WVC (Pna21)

WVC was modelled from WMoC (Pna21; itself made from W2C by substitution) by replacing Mo by V.

Method
The geometry is from r2SCAN (VASP, 520 eV cutoff) under symmetry constraints. Values from PBE (GPAW) and the machine-learned potential PET-OMat-S follow a separate relaxation.

Computing times, on virtual CPUs of a shared server
Method | k-points | One run
r2SCAN (VASP) | 7×6×7 | not given
r2SCAN (GPAW) | 7×6×7 | 4.9 min on 8 CPUs
PBE (GPAW) | 7×6×7 | 4.2 min on 6 CPUs
r2SCAN (GPAW, second run) | 7×6×7 | 5.1 min on 8 CPUs
PET-OMat-S | n/a | under 1 s on 1 CPU
One run is the wall time to compute the 12-atom cell from scratch, at fixed geometry with those k-points, plus any analysis of its bands, orbitals and charges, which differs between methods.

The density of states is a broadened average over interpolated bands, and can be 20% or more from the value at the Fermi level itself. The formation energy's elemental references include diamond-cubic C.

Structure
The crystal is orthorhombic (Pna21). Its primitive cell in extended XYZ format, in Å:
12
Lattice="5.1199 0 0 0 5.9372 0 0 0 4.6073" pbc="T T T"
C 1.242 3.722 2.326
C 3.878 2.216 0.022
C 3.802 5.184 2.326
C 1.318 0.753 0.022
V 4.724 3.763 3.492
V 0.396 2.174 1.188
V 2.164 5.143 3.492
V 2.956 0.794 1.188
W 2.17 2.182 3.397
W 2.95 3.755 1.093
W 4.73 0.786 3.397
W 0.39 5.151 1.093

Properties
Property | Method and value
Formation energy (eV/atom) | r2SCAN gives −0.380, PBE gives −0.354, PET-OMat-S gives −0.326
Volume per atom (Å³) | r2SCAN gives 11.67, PBE gives 11.81, PET-OMat-S gives 11.81
Bulk modulus (GPa) | PET-OMat-S gives 279
Density of states within 0.4 eV of E_F (states/eV per atom) | r2SCAN gives 0.49, PBE gives 0.54

It has no band gap in r2SCAN, and the states at the Fermi level are mainly V d and W d.

Stability
At 0 K, PET-OMat-S finds no imaginary vibration in a supercell of 48 atoms.